Relaxed structures: AuGaTe2

One point defect at a time was put into AuGaTe2: Au vacancy; O interstitial. The perfect cell has 32 atoms. Its lattice was held, and the atoms relaxed.

AuGaTe2 (I-42d), relaxed in r2SCAN+D3(BJ)-ATM:
{"group": "I-42d", "cell": {"a": 6.234, "c": 12.217}, "sites": [["Au", "4a", 0, 0, 0], ["Ga", "4b", 0, 0, 0.5], ["Te", "8d", 0.2396, 0.25, 0.625]]}

A neutral Au vacancy in AuGaTe2 (I-42d), 32-atom cell, relaxed in r2SCAN:
{"group": "I-4", "cell": {"a": 8.852, "c": 24.553}, "sites": [["Au", "2b", 0, 0, 0.5], ["Au", "2c", 0, 0.5, 0.25], ["Au", "2d", 0, 0.5, 0.75], ["Au", "8g", 0.2337, 0.7533, 0.1202], ["Ga", "4e", 0, 0, 0.2508], ["Ga", "4f", 0, 0.5, 0.0034], ["Ga", "8g", 0.2466, 0.2532, 0.1237], ["Te", "8g", 0.0003, 0.2467, 0.3141], ["Te", "8g", 0.0019, 0.2563, 0.5628], ["Te", "8g", 0.0051, 0.7554, 0.8129], ["Te", "8g", 0.0141, 0.2408, 0.0564]]}

A neutral Au vacancy in AuGaTe2 (I-42d), 32-atom cell, relaxed in PBEsol:
{"group": "I-4", "cell": {"a": 8.778, "c": 24.51}, "sites": [["Au", "2b", 0, 0, 0.5], ["Au", "2c", 0, 0.5, 0.25], ["Au", "2d", 0, 0.5, 0.75], ["Au", "8g", 0.2335, 0.7543, 0.1202], ["Ga", "4e", 0, 0, 0.2514], ["Ga", "4f", 0, 0.5, 0.0035], ["Ga", "8g", 0.2458, 0.2526, 0.1233], ["Te", "8g", 0.0002, 0.7452, 0.5627], ["Te", "8g", 0.0024, 0.2494, 0.3146], ["Te", "8g", 0.0033, 0.754, 0.8129], ["Te", "8g", 0.0124, 0.2363, 0.0554]]}

A neutral Au vacancy in AuGaTe2 (I-42d), 32-atom cell, relaxed in r2SCAN+D3(BJ)-ATM:
{"group": "I-4", "cell": {"a": 8.816, "c": 24.434}, "sites": [["Au", "2b", 0, 0, 0.5], ["Au", "2c", 0, 0.5, 0.25], ["Au", "2d", 0, 0.5, 0.75], ["Au", "8g", 0.2326, 0.7539, 0.12], ["Ga", "4e", 0, 0, 0.2511], ["Ga", "4f", 0, 0.5, 0.0034], ["Ga", "8g", 0.2464, 0.253, 0.1236], ["Te", "8g", 0.0005, 0.247, 0.3143], ["Te", "8g", 0.0017, 0.2564, 0.5629], ["Te", "8g", 0.0052, 0.7556, 0.8129], ["Te", "8g", 0.0147, 0.2394, 0.0557]]}

A neutral O interstitial in AuGaTe2 (I-42d), 32-atom cell, relaxed in r2SCAN:
33
Lattice="-6.259 6.259 0 -6.259 -6.259 0 0 -6.259 12.2767" pbc="T T T"
Ga -9.349 -3.191 0.098
Ga -3.081 -3.099 0.065
Au -6.487 -0.206 0.076
Te -10.89 -1.549 1.528
Te -7.827 -4.752 1.59
Te -4.621 -1.568 1.58
Te -7.878 1.579 1.589
Au -6.281 -3.111 3.091
Ga -3.142 0.01 3.12
Ga -9.468 0.062 3.062
Au -6.33 3.262 3.088
Te -7.916 -1.452 4.511
Te -4.682 1.595 4.565
Te -4.675 -4.681 4.666
Te -1.602 -1.476 4.722
Ga -6.253 0.004 5.93
Au -9.423 -3.045 6.134
Ga -6.234 -6.214 6.178
Au -2.78 -3.495 6.195
O -5.45 -1.535 6.479
Te -7.593 -4.472 7.648
Te -4.767 -7.804 7.716
Te -1.269 -4.946 7.84
Te -4.246 -1.838 7.973
Au -9.479 -5.826 8.941
Ga -6.224 -9.384 9.28
Au -3.264 -6.197 9.3
Ga -6.076 -3.129 9.41
Te -7.961 -7.954 10.677
Te -7.836 -1.647 10.727
Te -10.932 -4.586 10.835
Te -4.737 -4.746 10.988
Au -6.273 -0.055 12.222

A neutral O interstitial in AuGaTe2 (I-42d), 32-atom cell, relaxed in PBEsol:
33
Lattice="-6.2073 6.2073 0 -6.2073 -6.2073 0 0 -6.2073 12.255" pbc="T T T"
Ga -9.304 -3.129 0.083
Ga -3.066 -3.076 0.059
Au -6.356 -0.145 0.091
Te -10.852 -1.507 1.506
Te -7.779 -4.69 1.575
Te -4.614 -1.574 1.588
Te -7.805 1.563 1.583
Au -6.226 -3.124 3.099
Ga -3.133 0.009 3.109
Ga -9.412 0.067 3.058
Au -6.25 3.202 3.062
Te -7.858 -1.465 4.483
Te -4.642 1.613 4.567
Te -4.621 -4.604 4.682
Te -1.568 -1.48 4.676
Ga -6.233 0.024 5.906
Au -9.32 -3.014 6.134
Ga -6.2 -6.143 6.157
Au -2.749 -3.376 6.209
O -5.474 -1.547 6.448
Te -4.715 -7.724 7.678
Te -7.608 -4.473 7.659
Te -1.299 -4.897 7.818
Te -4.236 -1.841 7.934
Au -9.252 -5.963 9.129
Ga -6.167 -9.301 9.228
Au -3.195 -6.207 9.288
Ga -6.05 -3.13 9.363
Te -7.846 -7.839 10.683
Te -7.754 -1.619 10.723
Te -10.831 -4.564 10.783
Te -4.678 -4.725 10.929
Au -0.027 -6.19 12.196

A neutral O interstitial in AuGaTe2 (I-42d), 32-atom cell, relaxed in r2SCAN+D3(BJ)-ATM:
33
Lattice="-6.2341 6.2341 0 -6.2341 -6.2341 0 0 -6.2341 12.2172" pbc="T T T"
Ga -9.312 -3.186 0.102
Ga -3.063 -3.087 0.065
Au -6.48 -0.219 0.073
Te -10.847 -1.544 1.521
Te -7.79 -4.738 1.583
Te -4.603 -1.561 1.568
Te -7.844 1.573 1.585
Ga -9.437 0.068 3.047
Au -6.254 -3.095 3.078
Ga -3.133 0.012 3.102
Au -6.308 3.258 3.082
Te -7.893 -1.447 4.487
Te -4.668 1.589 4.543
Te -4.654 -4.657 4.648
Te -1.606 -1.467 4.706
Ga -6.222 -0.012 5.897
Ga -6.211 -6.189 6.145
Au -9.386 -3.042 6.111
Au -2.757 -3.495 6.178
O -5.417 -1.552 6.435
Te -7.545 -4.441 7.61
Te -4.752 -7.772 7.677
Te -1.246 -4.943 7.811
Te -4.21 -1.824 7.935
Au -9.44 -5.777 8.887
Ga -6.199 -9.344 9.238
Au -3.261 -6.151 9.247
Ga -6.039 -3.103 9.369
Te -7.948 -7.927 10.612
Te -7.815 -1.639 10.662
Te -10.89 -4.566 10.788
Te -4.731 -4.728 10.947
Au -6.252 -0.065 12.155
